Relaxed structures: Ir8Ni3

A uniaxial stress strained Ir8Ni3 along [001]. Positive strain is tensile. Indices refer to the conventional cell of the ordered crystal (C2/m). On the cubic axes of the simpler crystal in which Ni and Ir aren't told apart, [001] is of the type <510>. The atoms and the rest of the lattice relaxed, so that the only stress is the imposed one.

Ir8Ni3 (C2/m), relaxed in PBEsol (VASP):
{"group": "C2/m", "cell": {"a": 8.406, "b": 3.722, "c": 9.572, "beta": 104.63}, "sites": [["Ir", "4i", 0.0463, 0.5, 0.8193], ["Ir", "4i", 0.1366, 0.5, 0.4576], ["Ir", "4i", 0.1811, 0, 0.2739], ["Ir", "4i", 0.2268, 0.5, 0.0923], ["Ni", "2a", 0, 0, 0], ["Ni", "4i", 0.0888, 0, 0.6358]]}

Ir8Ni3 (C2/m), -0.75% uniaxial strain along [001], relaxed in r2SCAN (VASP):
{"group": "C2/m", "cell": {"a": 8.458, "b": 3.749, "c": 9.55, "beta": 104.4}, "sites": [["Ir", "4i", 0.0465, 0.5, 0.8193], ["Ir", "4i", 0.1369, 0.5, 0.458], ["Ir", "4i", 0.1805, 0, 0.2735], ["Ir", "4i", 0.227, 0.5, 0.0925], ["Ni", "2a", 0, 0, 0], ["Ni", "4i", 0.0886, 0, 0.6354]]}

Ir8Ni3 (C2/m), -0.75% uniaxial strain along [001], relaxed in PBEsol (VASP):
{"group": "C2/m", "cell": {"a": 8.415, "b": 3.733, "c": 9.5, "beta": 104.42}, "sites": [["Ir", "4i", 0.0465, 0.5, 0.8191], ["Ir", "4i", 0.1369, 0.5, 0.4578], ["Ir", "4i", 0.1803, 0, 0.2734], ["Ir", "4i", 0.2272, 0.5, 0.0925], ["Ni", "2a", 0, 0, 0], ["Ni", "4i", 0.0888, 0, 0.6355]]}

Ir8Ni3 (C2/m), +0.75% uniaxial strain along [001], relaxed in r2SCAN (VASP):
{"group": "C2/m", "cell": {"a": 8.439, "b": 3.727, "c": 9.694, "beta": 104.83}, "sites": [["Ir", "4i", 0.0462, 0.5, 0.8197], ["Ir", "4i", 0.1363, 0.5, 0.4576], ["Ir", "4i", 0.1822, 0, 0.2745], ["Ir", "4i", 0.2262, 0.5, 0.0922], ["Ni", "2a", 0, 0, 0], ["Ni", "4i", 0.0885, 0, 0.6358]]}

Ir8Ni3 (C2/m), +0.75% uniaxial strain along [001], relaxed in PBEsol (VASP):
{"group": "C2/m", "cell": {"a": 8.396, "b": 3.711, "c": 9.644, "beta": 104.84}, "sites": [["Ir", "4i", 0.0462, 0.5, 0.8195], ["Ir", "4i", 0.1364, 0.5, 0.4573], ["Ir", "4i", 0.1819, 0, 0.2744], ["Ir", "4i", 0.2264, 0.5, 0.0921], ["Ni", "2a", 0, 0, 0], ["Ni", "4i", 0.0888, 0, 0.6361]]}

Ir8Ni3 (C2/m), +1.5% uniaxial strain along [001], relaxed in r2SCAN (VASP):
{"group": "C2/m", "cell": {"a": 8.43, "b": 3.717, "c": 9.766, "beta": 105.02}, "sites": [["Ir", "4i", 0.046, 0.5, 0.8199], ["Ir", "4i", 0.1361, 0.5, 0.4574], ["Ir", "4i", 0.183, 0, 0.275], ["Ir", "4i", 0.2258, 0.5, 0.092], ["Ni", "2a", 0, 0, 0], ["Ni", "4i", 0.0885, 0, 0.636]]}

Ir8Ni3 (C2/m), +1.5% uniaxial strain along [001], relaxed in PBEsol (VASP):
{"group": "C2/m", "cell": {"a": 8.387, "b": 3.701, "c": 9.715, "beta": 105.04}, "sites": [["Ir", "4i", 0.046, 0.5, 0.8196], ["Ir", "4i", 0.1361, 0.5, 0.4572], ["Ir", "4i", 0.1827, 0, 0.2749], ["Ir", "4i", 0.226, 0.5, 0.0919], ["Ni", "2a", 0, 0, 0], ["Ni", "4i", 0.0888, 0, 0.6363]]}

Ir8Ni3 (C2/m), +1.5% uniaxial strain along [001], other dimensions held, relaxed in r2SCAN (VASP):
{"group": "C2/m", "cell": {"a": 8.456, "b": 3.738, "c": 9.766, "beta": 104.82}, "sites": [["Ir", "4i", 0.0461, 0.5, 0.8199], ["Ir", "4i", 0.1364, 0.5, 0.4575], ["Ir", "4i", 0.1825, 0, 0.2748], ["Ir", "4i", 0.2261, 0.5, 0.0921], ["Ni", "2a", 0, 0, 0], ["Ni", "4i", 0.0885, 0, 0.636]]}

Ir8Ni3 (C2/m), +1.5% uniaxial strain along [001], other dimensions held, relaxed in PBEsol (VASP):
{"group": "C2/m", "cell": {"a": 8.414, "b": 3.722, "c": 9.715, "beta": 104.84}, "sites": [["Ir", "4i", 0.0461, 0.5, 0.8196], ["Ir", "4i", 0.1364, 0.5, 0.4572], ["Ir", "4i", 0.1822, 0, 0.2747], ["Ir", "4i", 0.2263, 0.5, 0.0921], ["Ni", "2a", 0, 0, 0], ["Ni", "4i", 0.0889, 0, 0.6363]]}
